Trigonal YInAl2O6 from first principles

YInAl2O6 was derived from InAlO3 (R32; itself made from In2O3 by substitution) by replacing 50% of the In by Y in an ordered pattern.

How was it computed?
The geometry is from PBE (VASP, 520 eV cutoff) under symmetry constraints. Single-point runs followed with G0W0@PBE (VASP).

Computing times, on virtual CPUs of a shared server
Method | k-points | One run
PBE (VASP) | 6×6×6 | not given
r2SCAN (GPAW) | 6×6×6 | 11 min on 2 CPUs
HSE06@PBE (GPAW) | 4×4×4 | 4.1 min on 4 CPUs
G0W0@PBE (VASP) | 3×3×3 | not given
One run is the wall time to compute the 10-atom cell from scratch, at fixed geometry with those k-points, plus any analysis of its bands, orbitals and charges, which differs between methods.

The G0W0@PBE k-mesh misses a band edge, which was reached by a step of 0.10 eV along the PBE bands.

Where are the atoms?
The crystal is trigonal (R3). Its primitive cell in JSON:
{"lattice_angstrom": [[2.6576, 1.5344, 4.5929], [-2.6576, 1.5344, 4.5929], [0.0, -3.0688, 4.5929]], "species": ["O", "O", "O", "O", "O", "O", "Al", "Al", "Y", "In"], "fractional": [[0.8445, 0.4978, 0.1625], [0.4978, 0.1625, 0.8445], [0.1625, 0.8445, 0.4978], [0.7432, 0.9836, 0.2747], [0.2747, 0.7432, 0.9836], [0.9836, 0.2747, 0.7432], [0.1043, 0.1043, 0.1043], [0.8994, 0.8994, 0.8994], [0.3851, 0.3851, 0.3851], [0.6049, 0.6049, 0.6049]]}

What does the calculation predict?
Property | Method and value
Band gap (eV) | PBE gives 3.22, G0W0@PBE gives 4.99
Formation energy (eV/atom) | PBE gives −2.664
Volume per atom (Å³) | PBE gives 11.24
Mean static permittivity | PBE gives 15.8

In PBE the gap is indirect; the valence edge is mainly O p.

What is known of its stability?
At 0 K, PBE finds no imaginary vibration at the zone centre. Its PBE energy of mixing from InAlO3 and YAlO3 in the R32 structure is −7 meV/atom.